Cubic LaYIrPd from first principles

The starting structure is a calculated one from the Alexandria database (agm001319727).

We optimised the atoms and lattice with plane-wave r2SCAN in our DFT code, keeping the symmetry. For comparison we relaxed it with PBEsol (our DFT code).

Computing times, on virtual CPUs of a shared AMD EPYC server
Method | k-points | One run
r2SCAN (our DFT code) | 10×10×10 | 33 s on 1 CPU
PBEsol (our DFT code) | 10×10×10 | 20 s on 1 CPU
OFR2 (VASP) | 10×10×10 | not given
SCAN (VASP) | 10×10×10 | not given
HSE06 (our DFT code) | 8×8×8 | 39 s on 4 CPUs
PBEsol+DMFT (w2dynamics) | 14×14×14 | not given
One run is the wall time to compute the 4-atom cell from scratch, at fixed geometry with those k-points, plus any analysis of its bands, orbitals and charges, which differs between methods. DMFT's k-points and times are for primitive cells, which can have fewer atoms, and one run covers its bands and all the iterations of its loop.

The plasma energy is the unscreened one, from the bands' slopes on the Fermi surface, which was sampled on a fine grid of its own, and not on the k-mesh. It is not the plasmon's energy, which is shifted by transitions between bands. Among metals that have been measured, Drude fits to optical data mostly come within 10% of such values for simple and noble metals. They are up to about 40% lower for transition metals and their compounds, and lower still for strongly correlated ones. Spin-orbit coupling can matter with Ir: in tests on metals with 5d elements, it lowered the plasma energy by 5% typically and 17% at most. The resistivity is only the part that phonons cause in a perfect, ordered crystal, by the Boltzmann equation with harmonic phonons and no thermal expansion. In tests, half of 74 compounds measured 1.1 to 2 times r2SCAN's value, or 1.2 to 2.1 times PBEsol's, in part from their defects. A quarter measured more, carbides often several times as much, and a few about a third less than was computed. Spin-orbit coupling is left out, and can matter with Ir: in tests with Ta, W, Re, Ir and Pt, leaving it out put the resistivity 4 to 36% low.

The crystal is cubic (F-43m). Its primitive cell in extended XYZ format, in Å:
4
Lattice="0 3.5397 3.5397 3.5397 0 3.5397 3.5397 3.5397 0" pbc="T T T"
Y 3.54 3.54 3.54
Pd 1.77 1.77 1.77
La 0 0 0
Ir 5.31 5.31 5.31

Formation energy (eV/atom): r2SCAN gives −0.807, PBEsol gives −0.710
Volume per atom (Å³): r2SCAN gives 22.18, PBEsol gives 21.44
Resistivity from phonons at 300 K (mean over directions), in μΩ cm: r2SCAN gives 19.9, PBEsol gives 24.4
Drude plasma energy (mean over directions), in eV: r2SCAN gives 5.06, PBEsol gives 5.01

It has no band gap in r2SCAN. It has none in HSE06 either. Dynamical mean-field theory (PBEsol+DMFT in w2dynamics; U = 5.1 eV and J = 0.7 eV on Pd d; no 4f states) describes the paramagnet at 600 K. Such results depend on U and J. The paramagnet is a Fermi liquid. It has a mass enhancement of 1.0 and no large unscreened d moment.

At 0 K, r2SCAN finds no imaginary vibration in a supercell of 32 atoms.